Trigonal Er2Mn17B3 from first principles

The starting structure is that of Dy2Fe17C3 (R-3m), with Dy replaced by Er, Fe replaced by Mn, and C replaced by B.

Method
VASP relaxed the atoms and the lattice in PBE, with PBE PAW potentials (B, Mn_pv, Er_3), a 520 eV cutoff, Gaussian smearing of 0.1 eV and 4×4×4 k-points along the computed cell's own vectors. The spins are collinear and spin–orbit coupling is left out, so no moment has an orbital part. An atom's moment is the part within a sphere round it, so the atoms' moments needn't add up to the cell's. In a test, such moments on V to Ni lay typically 0.2 to 0.4 μB from measured ordered moments.

Computing times, on virtual CPUs of a shared server
Method | k-points | Work | Runs | Total CPU time
PBE (VASP) | 4×4×4 | 1 cell of 22 atoms, relaxed | 5 | 35 h
A total includes any relaxation, mostly from another method's geometry, and further runs for band edges, spin states, other properties or references, whose cells and meshes can differ.

The 4f electrons of Er are frozen in the core, as in Er³⁺, so no computed moment includes theirs. By Hund's rules the free ion has 9 μB, from spin and orbit together, and a crystal's field can lower that. The PBE formation energy is against the pure elements, each relaxed by the same method, and has no fitted corrections. In a test on known compounds, such values lay typically 0.05 eV per atom from measured enthalpies, and over 0.18 in one case of ten. It doesn't show whether the crystal is stable against other compounds.

Structure
The crystal is trigonal, R-3m (No. 166, hexagonal axes), with a = 8.605 Å, c = 12.443 Å. These and the sites are of the conventional cell, and the computed one has 22 atoms.

Element | Site | Position | Spin moment in PBE, without the 4f electrons of Er (μB)
B | 9e | 0, 1/2, 0 | −0.07
Mn | 9d | 0, 1/2, 1/2 | −1.16
Mn | 18f | 0, 0.2734, 0 | 0.11
Mn | 18h | 0.1594, 0.3188, 0.1769 | 1.60
Mn | 6c | 0, 0, 0.0973 | −1.83
Er | 6c | 0, 0, 0.3512 | −0.10

Results
Net spin moment of the 22-atom cell, without the 4f electrons of Er: PBE gives 2.73 μB
Formation energy: PBE gives −0.061 eV/atom
Volume: PBE gives 12.09 Å³ per atom

In PBE the state given has antiparallel spins that don't cancel, and no gap or one of under 0.1 eV. Its spins started with sizes of 4 μB on Mn. The crystal was first relaxed from a start with parallel spins, and one other pattern of signs was then tried at that geometry. That ended with much the same moments as the first. An order that wasn't tried may lie lower. The relaxation kept the symmetry of the atoms and their starting spins. Any distortions of under 0.02 Å were then averaged out.